Tetragonal ScInB2N4 from first principles

ScInB2N4 was built from ScInGa2N4 (P4/mmm; itself made from ScN by substitution) by replacing Ga by B.

Method
Structure relaxed by r2SCAN in the program VASP. Also run on that structure: the hybrid HSE06 (VASP) and RPA@r2SCAN (VASP). Relaxed separately: PBEsol (VASP).

Computing times, on virtual CPUs of a shared Intel Xeon server
Method | k-points | One run
r2SCAN (VASP) | 8×8×8 | 2.6 min on 1 CPU
PBEsol (VASP) | 8×8×8 | 71 s on 1 CPU
SCAN+rVV10 (VASP) | 8×8×8 | 3.2 min on 1 CPU
HSE06 (VASP) | 8×8×8 | 14 min on 16 CPUs
RPA@r2SCAN (VASP) | n/a | 47 min on 16 CPUs
One run is the wall time to compute the 8-atom cell from scratch, at fixed geometry with those k-points, plus any analysis of its bands, orbitals and charges, which differs between methods. HSE06 (VASP) takes its exact exchange from every second k-point along each axis. The RPA's time for a cell covers about twenty starts of its program, on the primitive cell and several k-meshes, which count as one run.

A machine-learned potential finds that this structure, once disturbed, distorts and gains at least 1352 meV per atom. The RPA's numerical error is about 5 meV per atom in a crystal with a clear gap and 15 in one without, or at times three times that, so it doesn't resolve smaller differences. HSE06 tends to make a metal's bands too wide and its moments too large, so a GGA is often nearer to measurement. The density of states is a broadened average over interpolated bands, and can be 20% or more from the value at the Fermi level itself.

Structure
The crystal is tetragonal (P4/mmm). Its primitive cell in POSCAR format:
ScInB2N4
1.0
4.2784 0 0
0 4.2784 0
0 0 4.2338
N Sc B In
4 1 2 1
Direct
0.5 0.5 0.5
0.5 0 0
0 0 0.5
0 0.5 0
0 0 0
0 0.5 0.5
0.5 0 0.5
0.5 0.5 0

Properties
Formation energy (eV/atom): r2SCAN gives 0.593, PBEsol gives 0.546, RPA@r2SCAN gives 0.664
Volume per atom (Å³): r2SCAN gives 9.69, PBEsol gives 9.50
Bulk modulus (GPa): PBEsol gives 215
Density of states at E_F (states/eV per atom): r2SCAN gives 0.19, HSE06 gives 0.12, PBEsol gives 0.20
Shear modulus (GPa): PBEsol gives 123
Debye temperature from elasticity (K): PBEsol gives 762
Highest phonon at Γ (cm⁻¹): PBEsol gives 747

It has no band gap in r2SCAN, and the states at the Fermi level are mainly N p. It has none in HSE06 either.

Stability
At 0 K, PBEsol finds it unstable, with imaginary vibration at the zone centre (down to 732i cm⁻¹). In r2SCAN it is unstable against its elements.